Computed properties of Ca6MoWO12 (R-3)

Ca6MoWO12 was derived from Ca3MoO6 (R-3) by replacing 50% of the Mo by W in an ordered pattern.

HSE06: hybrid DFT (VASP), gave the structure
r2SCAN: meta-GGA DFT (VASP), relaxed for itself
PET-MAD-S 1.6: machine-learned potential, relaxed for itself

Computing times, on virtual CPUs of a shared Intel Xeon server
Method | k-points | One run
HSE06 (VASP) | 3×3×3 | 23 min on 16 CPUs
r2SCAN (VASP) | 4×4×4 | 4.3 min on 2 CPUs
mBJ (VASP) | 4×4×4 | 33 min on 2 CPUs
mTASK (VASP) | 4×4×4 | 21 min on 2 CPUs
DD-RSH-CAM (VASP) | 2×2×2 | 6.9 min on 8 CPUs
PET-MAD-S 1.6 | n/a | under 1 s on 1 CPU
One run is the wall time to compute the 20-atom cell from scratch, at fixed geometry with those k-points, plus any analysis of its bands, orbitals and charges, which differs between methods. One run of DD-RSH-CAM (VASP) leaves out the run for its permittivity. Semilocal runs correct the energies, forces and stresses of HSE06 (VASP) for a coarse k-mesh, and a single run's time leaves them out.

Spin-orbit coupling is left out of the properties listed below, though the crystal holds W. The HSE06 k-mesh is coarse, which can put its gap about 0.05 eV off.

The crystal is trigonal (R-3). Its primitive cell in extended XYZ format, in Å:
20
Lattice="4.6785 2.7011 3.6702 -4.6785 2.7011 3.6702 0 -5.4022 3.6702" pbc="T T T"
O 4.096 -1.266 6.202
O -4.096 1.266 4.809
O -0.952 4.181 6.202
O 0.952 -4.181 4.809
O -3.145 -2.914 6.202
O 3.145 2.914 4.809
O -0.6 1.49 4.455
O 0.6 -1.49 6.556
O -0.99 -1.265 4.455
O 0.99 1.265 6.556
O 1.591 -0.225 4.455
O -1.591 0.225 6.556
Ca -0.872 -3.216 5.942
Ca 0.872 3.216 5.069
Ca 3.221 0.853 5.942
Ca -3.221 -0.853 5.069
Ca -2.349 2.363 5.942
Ca 2.349 -2.363 5.069
W 0 0 0
Mo 0 0 5.505

Band gap (eV): HSE06 gives 4.28, r2SCAN gives 3.12
Formation energy (eV/atom): HSE06 gives −2.833, r2SCAN gives −3.031
Volume per atom (Å³): HSE06 gives 13.91, r2SCAN gives 13.96, PET-MAD-S 1.6 gives 13.83
Bulk modulus (GPa): PET-MAD-S 1.6 gives 114

In HSE06 the gap is direct. The hybrid DD-RSH-CAM in the program VASP disagrees on the band gap, giving 5.59 eV.

At 0 K, PET-MAD-S 1.6 finds no imaginary vibration at the zone centre.